Relaxed structures: MgLa6Al

One point defect at a time was put into MgLa6Al: Mg vacancy; Al vacancy; La vacancy (next to 2 Al, 8 La and 2 Mg). The perfect cell has 32 atoms. Its lattice was held, and the atoms relaxed.

A neutral Mg vacancy in MgLa6Al (P4/mmm), 32-atom cell, relaxed in PBEsol:
{"group": "I4/mmm", "cell": {"a": 9.903, "c": 19.796}, "sites": [["Al", "4d", 0, 0.5, 0.25], ["Al", "4e", 0, 0, 0.25], ["La", "8f", 0.25, 0.25, 0.25], ["La", "8h", 0.2432, 0.2432, 0.5], ["La", "16n", 0, 0.2495, 0.1289], ["La", "16n", 0, 0.2501, 0.3695], ["Mg", "2a", 0, 0, 0], ["Mg", "4c", 0, 0.5, 0]]}

A neutral Al vacancy in MgLa6Al (P4/mmm), 32-atom cell, relaxed in PBEsol:
{"group": "I4/mmm", "cell": {"a": 9.903, "c": 19.796}, "sites": [["Al", "2b", 0, 0, 0.5], ["Al", "4c", 0, 0.5, 0], ["La", "8f", 0.25, 0.25, 0.25], ["La", "8h", 0.2381, 0.2381, 0.5], ["La", "16n", 0, 0.2496, 0.1202], ["La", "16n", 0, 0.2551, 0.379], ["Mg", "4d", 0, 0.5, 0.25], ["Mg", "4e", 0, 0, 0.25]]}

A neutral La vacancy (next to 2 Al, 8 La and 2 Mg) in MgLa6Al (P4/mmm), 32-atom cell, relaxed in PBEsol:
{"group": "Imm2", "cell": {"a": 9.903, "b": 9.903, "c": 19.796}, "sites": [["Al", "4c", 0.2389, 0, 0.2571], ["Al", "4c", 0.2478, 0, 0.7444], ["La", "2a", 0, 0, 0.1276], ["La", "2a", 0, 0, 0.3786], ["La", "2a", 0, 0, 0.6269], ["La", "2a", 0, 0, 0.8614], ["La", "2b", 0, 0.5, 0.1285], ["La", "2b", 0, 0.5, 0.363], ["La", "2b", 0, 0.5, 0.8763], ["La", "4d", 0, 0.2474, 0.248], ["La", "4d", 0, 0.2553, 0.005], ["La", "4d", 0, 0.2705, 0.5044], ["La", "4d", 0, 0.2784, 0.7428], ["La", "8e", 0.2338, 0.2661, 0.631], ["La", "8e", 0.2467, 0.2474, 0.8704], ["Mg", "4c", 0.2368, 0, 0.9954], ["Mg", "4c", 0.2446, 0, 0.5041]]}
